Relaxed structures: PbO2

In PbO2, a fraction x of the Pb atoms was replaced by Sn. Every composition used one cell of 12 atoms with 4 of these sites, and the atoms and the lattice relaxed.

PbO2 (P42/mnm), relaxed in PBE (Quantum ESPRESSO):
{"group": "P4_2/mnm", "cell": {"a": 5.077, "c": 3.435}, "sites": [["O", "4f", 0.192, 0.808, 0.5], ["Pb", "2a", 0, 0, 0]]}

PbO2 (P42/mnm), relaxed in PBE+D3 (CP2K):
{"group": "P4_2/mnm", "cell": {"a": 5.071, "c": 3.484}, "sites": [["O", "4f", 0.1917, 0.8083, 0.5], ["Pb", "2a", 0, 0, 0]]}

SnPb3O8 (Immm), relaxed in PBE+D3 (CP2K):
{"group": "Immm", "cell": {"a": 6.865, "b": 7.074, "c": 7.088}, "sites": [["O", "4g", 0, 0.3014, 0], ["O", "4h", 0, 0.1934, 0.5], ["O", "8m", 0.2398, 0, 0.1879], ["Pb", "2b", 0, 0.5, 0.5], ["Pb", "4f", 0.2493, 0.5, 0], ["Sn", "2a", 0, 0, 0]]}

Sn3PbO8 (Immm), relaxed in PBE+D3 (CP2K):
{"group": "Immm", "cell": {"a": 6.66, "b": 6.892, "c": 6.923}, "sites": [["O", "4i", 0, 0, 0.191], ["O", "4j", 0, 0.5, 0.3137], ["O", "8n", 0.2401, 0.1964, 0.5], ["Pb", "2d", 0, 0.5, 0], ["Sn", "2c", 0, 0, 0.5], ["Sn", "4e", 0.2497, 0, 0]]}

SnO2 (P42/mnm), relaxed in PBE+D3 (CP2K):
{"group": "P4_2/mnm", "cell": {"a": 4.823, "c": 3.279}, "sites": [["O", "4f", 0.1929, 0.8071, 0.5], ["Sn", "2a", 0, 0, 0]]}
